Computed properties of SnGe4SSe4 (R3m)

The starting structure is that of GeSe (Fm-3m), with 1/5 of the Ge replaced by Sn and 1/5 of the Se replaced by S in one ordered arrangement.

Method
Structure relaxed by HSE06 in our DFT code. Also run on that structure: G0W0@r2SCAN (VASP). Relaxed separately: r2SCAN (our DFT code).

Computing times, on virtual CPUs of a shared AMD EPYC server
Method | k-points | One run
HSE06 (our DFT code) | 7×7×7 | 1.7 min on 16 CPUs
r2SCAN (our DFT code) | 7×7×7 | 97 s on 2 CPUs
r2SCAN (our DFT code, second run) | 7×7×7 | 92 s on 1 CPU
HISS (our DFT code) | 4×4×4 | 1.9 min on 2 CPUs
G0W0@r2SCAN (VASP) | 6×6×6 | not given
One run is the wall time to compute the 10-atom cell from scratch, at fixed geometry with those k-points, plus any analysis of its bands, orbitals and charges, which differs between methods.

The G0W0@r2SCAN k-mesh misses a band edge, which was reached by a step of 0.32 eV along the r2SCAN bands. The formation energy's elemental references include the S8 molecule.

Properties
Property | HSE06 | G0W0@r2SCAN | r2SCAN
Band gap (eV) | 0.59 | 0.39 | 0.39
Formation energy (eV/atom) | −0.212 | n/a | −0.219
Volume per atom (Å³) | 23.77 | n/a | 24.19
Harmonic-mean electron mass (m_e) | n/a | n/a | 0.241
Harmonic-mean hole mass (m_e) | n/a | n/a | 0.32

In HSE06 the gap is indirect.

Stability
The polar vibrations of monochalcogenides of Ge, Sn or Pb are sensitive to the pseudopotential, the basis and, with a narrow gap or none, the k-mesh. Under one functional, two programs can differ on them by tens of cm⁻¹, and even on whether the cell is stable, so a difference between methods needn't come from the functional. At 0 K, PBEsol in our DFT code finds no imaginary vibration at the zone centre.

Structure
data_SnGe4SSe4
_symmetry_space_group_name_H-M 'R3m'
_symmetry_Int_Tables_number 160
_cell_length_a 3.945
_cell_length_b 3.945
_cell_length_c 52.892
_cell_angle_alpha 90
_cell_angle_beta 90
_cell_angle_gamma 120
loop_
_atom_site_label
_atom_site_fract_x
_atom_site_fract_y
_atom_site_fract_z
S1 0 0 0.6995
Ge1 0 0 0.405
Ge2 0 0 0.8039
Ge3 0 0 0.2028
Ge4 0 0 0.6016
Se1 0 0 0.097
Se2 0 0 0.4959
Se3 0 0 0.8948
Se4 0 0 0.2935
Sn1 0 0 0.006

Sn has 3 S at 2.69 Å.